Relaxed structures: WPt2

In WPt2, one Pt atom in 18 was replaced by Sn or Ir. All runs used one cell of 27 atoms, in which the atoms and the lattice relaxed.

Sn substituting for Pt in WPt2 (Immm), 1 in 18, relaxed in r2SCAN:
{"group": "Imm2", "cell": {"a": 8.327, "b": 11.978, "c": 8.32}, "sites": [["Pt", "2a", 0, 0, 0.0057], ["Pt", "4c", 0.1675, 0.5, 0.5028], ["Pt", "4c", 0.1693, 0.5, 0.8266], ["Pt", "4d", 0, 0.3328, 0.3295], ["Pt", "4d", 0, 0.3372, 0.0016], ["Pt", "8e", 0.1663, 0.1679, 0.8305], ["Pt", "8e", 0.167, 0.1654, 0.5048], ["Sn", "2a", 0, 0, 0.3366], ["W", "2a", 0, 0, 0.6853], ["W", "4c", 0.1657, 0.5, 0.1687], ["W", "4d", 0, 0.3344, 0.6662], ["W", "8e", 0.1686, 0.1727, 0.1602]]}

Sn substituting for Pt in WPt2 (Immm), 1 in 18, relaxed in PBEsol:
{"group": "Imm2", "cell": {"a": 8.294, "b": 11.917, "c": 8.285}, "sites": [["Pt", "2a", 0, 0, 0.0049], ["Pt", "4c", 0.1675, 0.5, 0.503], ["Pt", "4c", 0.1687, 0.5, 0.8272], ["Pt", "4d", 0, 0.3327, 0.3296], ["Pt", "4d", 0, 0.3367, 0.0017], ["Pt", "8e", 0.1663, 0.1677, 0.8305], ["Pt", "8e", 0.1672, 0.1657, 0.5046], ["Sn", "2a", 0, 0, 0.3363], ["W", "2a", 0, 0, 0.6837], ["W", "4c", 0.1656, 0.5, 0.1685], ["W", "4d", 0, 0.3342, 0.6663], ["W", "8e", 0.1687, 0.1723, 0.1605]]}

Sn substituting for Pt in WPt2 (Immm), 1 in 18, relaxed in r2SCAN+SOC:
{"group": "Imm2", "cell": {"a": 8.332, "b": 11.963, "c": 8.313}, "sites": [["Pt", "2a", 0, 0, 0.0057], ["Pt", "4c", 0.1676, 0.5, 0.5027], ["Pt", "4c", 0.1691, 0.5, 0.8267], ["Pt", "4d", 0, 0.3327, 0.3297], ["Pt", "4d", 0, 0.337, 0.0016], ["Pt", "8e", 0.1663, 0.1679, 0.8307], ["Pt", "8e", 0.167, 0.1653, 0.5046], ["Sn", "2a", 0, 0, 0.3366], ["W", "2a", 0, 0, 0.6849], ["W", "4c", 0.1657, 0.5, 0.1687], ["W", "4d", 0, 0.3342, 0.6662], ["W", "8e", 0.169, 0.1726, 0.1602]]}

Sn substituting for Pt in WPt2 (Immm), 1 in 18, relaxed in HSE06:
{"group": "Imm2", "cell": {"a": 8.307, "b": 11.955, "c": 8.275}, "sites": [["Pt", "2a", 0, 0, 0.0063], ["Pt", "4c", 0.1677, 0.5, 0.5027], ["Pt", "4c", 0.1695, 0.5, 0.8267], ["Pt", "4d", 0, 0.3331, 0.3297], ["Pt", "4d", 0, 0.3374, 0.0016], ["Pt", "8e", 0.1661, 0.168, 0.8305], ["Pt", "8e", 0.1669, 0.1653, 0.5043], ["Sn", "2a", 0, 0, 0.3362], ["W", "2a", 0, 0, 0.6866], ["W", "4c", 0.1658, 0.5, 0.1687], ["W", "4d", 0, 0.3347, 0.6662], ["W", "8e", 0.1689, 0.1733, 0.1602]]}

Ir substituting for Pt in WPt2 (Immm), 1 in 18, relaxed in r2SCAN:
{"group": "Imm2", "cell": {"a": 8.309, "b": 11.842, "c": 8.31}, "sites": [["Ir", "2a", 0, 0, 0.9934], ["Pt", "2a", 0, 0, 0.6683], ["Pt", "4c", 0.1665, 0.5, 0.1703], ["Pt", "4c", 0.1679, 0.5, 0.4973], ["Pt", "4d", 0, 0.3333, 0.6703], ["Pt", "4d", 0, 0.3333, 0.9964], ["Pt", "8e", 0.1659, 0.1668, 0.1701], ["Pt", "8e", 0.1667, 0.1667, 0.4961], ["W", "2a", 0, 0, 0.3292], ["W", "4c", 0.167, 0.5, 0.8337], ["W", "4d", 0, 0.3333, 0.3341], ["W", "8e", 0.1643, 0.1648, 0.835]]}

Ir substituting for Pt in WPt2 (Immm), 1 in 18, relaxed in PBEsol:
{"group": "Imm2", "cell": {"a": 8.275, "b": 11.79, "c": 8.273}, "sites": [["Ir", "2b", 0, 0.5, 0.6728], ["Pt", "2b", 0, 0.5, 0.9981], ["Pt", "4c", 0.1665, 0, 0.4965], ["Pt", "4c", 0.1678, 0, 0.1694], ["Pt", "4d", 0, 0.1668, 0.9964], ["Pt", "4d", 0, 0.1668, 0.6701], ["Pt", "8e", 0.166, 0.3333, 0.4966], ["Pt", "8e", 0.1667, 0.3333, 0.1705], ["W", "2b", 0, 0.5, 0.3371], ["W", "4c", 0.1669, 0, 0.8331], ["W", "4d", 0, 0.1666, 0.3326], ["W", "8e", 0.1645, 0.3351, 0.8319]]}

Ir substituting for Pt in WPt2 (Immm), 1 in 18, relaxed in r2SCAN+SOC:
{"group": "Imm2", "cell": {"a": 8.307, "b": 11.84, "c": 8.301}, "sites": [["Ir", "2a", 0, 0, 0.327], ["Pt", "2a", 0, 0, 0.0015], ["Pt", "4c", 0.1665, 0.5, 0.5035], ["Pt", "4c", 0.1678, 0.5, 0.8308], ["Pt", "4d", 0, 0.3333, 0.0035], ["Pt", "4d", 0, 0.3333, 0.3299], ["Pt", "8e", 0.166, 0.1668, 0.5034], ["Pt", "8e", 0.1666, 0.1667, 0.8295], ["W", "2a", 0, 0, 0.6626], ["W", "4c", 0.167, 0.5, 0.167], ["W", "4d", 0, 0.3334, 0.6675], ["W", "8e", 0.1643, 0.1649, 0.1682]]}

Ir substituting for Pt in WPt2 (Immm), 1 in 18, relaxed in HSE06:
{"group": "Imm2", "cell": {"a": 8.282, "b": 11.812, "c": 8.274}, "sites": [["Ir", "2a", 0, 0, 0.3261], ["Pt", "2a", 0, 0, 0.0013], ["Pt", "4c", 0.1664, 0.5, 0.5036], ["Pt", "4c", 0.1681, 0.5, 0.8307], ["Pt", "4d", 0, 0.3333, 0.3298], ["Pt", "4d", 0, 0.3335, 0.0036], ["Pt", "8e", 0.1658, 0.1668, 0.5035], ["Pt", "8e", 0.1666, 0.1667, 0.8295], ["W", "2a", 0, 0, 0.6627], ["W", "4c", 0.1669, 0.5, 0.1672], ["W", "4d", 0, 0.3332, 0.6675], ["W", "8e", 0.164, 0.1647, 0.1683]]}
